Relaxed structures: NaBF4

Biaxial strain was applied to NaBF4 in the (001) plane. Positive strain is tensile. The atoms and the rest of the lattice relaxed, so that the only stress is the imposed one.

NaBF4 (Cmcm), -1% biaxial strain in the (001) plane, relaxed in PBE (VASP):
{"group": "Cmcm", "cell": {"a": 6.865, "b": 6.251, "c": 6.944}, "sites": [["B", "4c", 0, 0.1577, 0.25], ["F", "8f", 0, 0.2908, 0.0845], ["F", "8g", 0.1675, 0.0255, 0.25], ["Na", "4c", 0, 0.3459, 0.75]]}

NaBF4 (Cmcm), -1% biaxial strain in the (001) plane, relaxed in LDA (SIESTA):
{"group": "Cmcm", "cell": {"a": 6.497, "b": 5.784, "c": 6.628}, "sites": [["B", "4c", 0, 0.1418, 0.75], ["F", "8f", 0, 0.2834, 0.5785], ["F", "8g", 0.1749, 0.0002, 0.25], ["Na", "4c", 0, 0.3568, 0.25]]}

NaBF4 (Cmcm), +1% biaxial strain in the (001) plane, relaxed in PBE (VASP):
{"group": "Cmcm", "cell": {"a": 7.004, "b": 6.377, "c": 6.9}, "sites": [["B", "4c", 0, 0.161, 0.75], ["F", "8f", 0, 0.2926, 0.5838], ["F", "8g", 0.1645, 0.0321, 0.75], ["Na", "4c", 0, 0.3469, 0.25]]}

NaBF4 (Cmcm), +1% biaxial strain in the (001) plane, relaxed in LDA (SIESTA):
{"group": "Cmcm", "cell": {"a": 6.628, "b": 5.901, "c": 6.594}, "sites": [["B", "4c", 0, 0.1448, 0.75], ["F", "8f", 0, 0.2853, 0.5782], ["F", "8g", 0.172, 0.006, 0.75], ["Na", "4c", 0, 0.356, 0.25]]}

NaBF4 (Cmcm), +2% biaxial strain in the (001) plane, relaxed in PBE (VASP) (doubtful):
{"group": "Cmcm", "cell": {"a": 7.073, "b": 6.44, "c": 6.88}, "sites": [["B", "4c", 0, 0.1628, 0.25], ["F", "8f", 0, 0.2937, 0.0834], ["F", "8g", 0.1631, 0.0356, 0.25], ["Na", "4c", 0, 0.348, 0.75]]}

NaBF4 (Cmcm), +2% biaxial strain in the (001) plane, relaxed in LDA (SIESTA):
{"group": "Cmcm", "cell": {"a": 6.694, "b": 5.96, "c": 6.581}, "sites": [["B", "4c", 0, 0.1465, 0.75], ["F", "8f", 0, 0.2863, 0.5781], ["F", "8g", 0.1705, 0.0093, 0.75], ["Na", "4c", 0, 0.3554, 0.25]]}

NaBF4 (Cmcm), +2% biaxial strain in the (001) plane, other dimensions held, relaxed in PBE (VASP):
{"group": "Cmcm", "cell": {"a": 7.073, "b": 6.44, "c": 6.921}, "sites": [["B", "4c", 0, 0.1637, 0.25], ["F", "8f", 0, 0.2943, 0.0842], ["F", "8g", 0.1631, 0.0363, 0.25], ["Na", "4c", 0, 0.3469, 0.75]]}

NaBF4 (Cmcm), +2% biaxial strain in the (001) plane, other dimensions held, relaxed in LDA (SIESTA):
{"group": "Cmcm", "cell": {"a": 6.694, "b": 5.96, "c": 6.613}, "sites": [["B", "4c", 0, 0.1475, 0.75], ["F", "8f", 0, 0.2872, 0.5788], ["F", "8g", 0.1705, 0.0102, 0.75], ["Na", "4c", 0, 0.3541, 0.25]]}
